FeNi3Zn3O8 (R-3m)

The starting structure is that of Mg3Ni3MnO8 (R-3m), with Mn replaced by Fe, and Mg replaced by Zn.

VASP relaxed the atoms and the lattice in PBE+U, with PBE PAW potentials (O, Fe_pv, Ni_pv, Zn), a 520 eV cutoff, Gaussian smearing of 0.05 eV, U = 5.3 eV on Fe d, U = 6.2 eV on Ni d and 5×5×5 k-points along the computed cell's own vectors. r2SCAN was run once at that geometry, with no U, from the same starting spins. The spins are collinear and spin–orbit coupling is left out, so no moment has an orbital part. An atom's moment is the part within a sphere round it, so the atoms' moments needn't add up to the cell's. In a test, such moments on V to Ni lay typically 0.2 to 0.4 μB from measured ordered moments. In a test, a search of spin orders like the one below ended with antiparallel spins for three in four known antiferromagnets, and with parallel ones for seven in eight ferromagnets.

Computing times, on virtual CPUs of a shared Intel Xeon server
Method | k-points | Work | Runs | Total CPU time
PBE+U (VASP) | 5×5×5 | 1 cell of 15 atoms, relaxed | 14 | 3.2 h
r2SCAN (VASP) | 5×5×5 | 1 cell of 15 atoms, fixed geometry | 1 | 23 min
A total includes any relaxation, mostly from another method's geometry, and further runs for band edges, spin states, other properties or references, whose cells and meshes can differ.

In a metal, r2SCAN tends to overstate moments. The PBE+U formation energy is against the pure elements, each relaxed by the same method but with no U on Fe or Ni. It includes the fitted corrections of Wang et al. (2021) that the Materials Project uses: −0.687 eV for each O, −2.256 eV for each Fe and −2.541 eV for each Ni. In a test on known compounds, such values lay typically 0.05 eV per atom from measured enthalpies, and over 0.18 in one case of ten. It doesn't show whether the crystal is stable against other compounds.

The crystal is trigonal (R-3m). Its 15-atom cell in JSON:
{"lattice_angstrom": [[3.0221, 1.7448, 4.905], [-3.0221, 1.7448, 4.905], [0.0, -3.4897, 4.905]], "species": ["O", "O", "O", "O", "O", "O", "O", "O", "Fe", "Ni", "Ni", "Ni", "Zn", "Zn", "Zn"], "fractional": [[0.7517, 0.7517, 0.7517], [0.2483, 0.2483, 0.2483], [0.7688, 0.7688, 0.2271], [0.2271, 0.7688, 0.7688], [0.7688, 0.2271, 0.7688], [0.2312, 0.2312, 0.7729], [0.7729, 0.2312, 0.2312], [0.2312, 0.7729, 0.2312], [0.0, 0.0, 0.0], [0.0, 0.0, 0.5], [0.5, 0.0, 0.0], [0.0, 0.5, 0.0], [0.5, 0.5, 0.0], [0.0, 0.5, 0.5], [0.5, 0.0, 0.5]]}

Spin moments in μB, in the same order of atoms:
PBE+U: 0.08 0.08 0.07 0.07 0.07 0.07 0.07 0.07 −3.94 1.77 1.77 1.77 0.02 0.02 0.02
r2SCAN: 0.12 0.12 0.06 0.06 0.06 0.06 0.06 0.06 −3.60 1.66 1.66 1.66 0.02 0.02 0.02

Property | Method and value
Net spin moment of the 15-atom cell | PBE+U gives 2.00 μB, r2SCAN gives 2.00 μB
Formation energy | PBE+U gives −1.402 eV/atom
Volume | PBE+U gives 10.35 Å³ per atom

In PBE+U the state given has antiparallel spins that don't cancel, and no gap or one of under 0.1 eV. Its spins started with sizes of 5 μB on Fe and 3 μB on Ni. The crystal was first relaxed from a start with parallel spins, and two other patterns of signs were then tried at that geometry. The lower lay 4 meV per atom of Fe or Ni below the first state, so it was relaxed in its turn and is the one given. The first had parallel spins, with a net moment of 10.00 μB for this cell. So small a difference leaves the true order open. The relaxation kept the symmetry of the atoms and their starting spins. Any distortions of under 0.02 Å were then averaged out.